Relaxed structures: HgTe

Shear strain was applied to HgTe between [110] and [001]. The strain is the decrease of the right angle between them, in hundredths of a radian. Only the atoms relaxed in the strained cells.

HgTe (F-43m), +1.5% shear strain between [110] and [001], relaxed in PBEsol (GPAW):
{"group": "Cm", "cell": {"a": 7.917, "b": 4.604, "c": 4.604, "beta": 124.69}, "sites": [["Hg", "2a", 0, 0, 0.9977], ["Te", "2a", 0.25, 0.5, 0.2523]]}

HgTe (F-43m), +3% shear strain between [110] and [001], relaxed in PBEsol (GPAW):
{"group": "Cm", "cell": {"a": 7.861, "b": 4.604, "c": 4.604, "beta": 124.11}, "sites": [["Hg", "2a", 0, 0, 0.9954], ["Te", "2a", 0.25, 0.5, 0.2546]]}

HgTe (F-43m), +4.5% shear strain between [110] and [001], relaxed in PBEsol (GPAW):
{"group": "Cm", "cell": {"a": 7.805, "b": 4.604, "c": 4.605, "beta": 123.54}, "sites": [["Hg", "2a", 0.0001, 0, 0.9932], ["Te", "2a", 0.2499, 0.5, 0.2568]]}
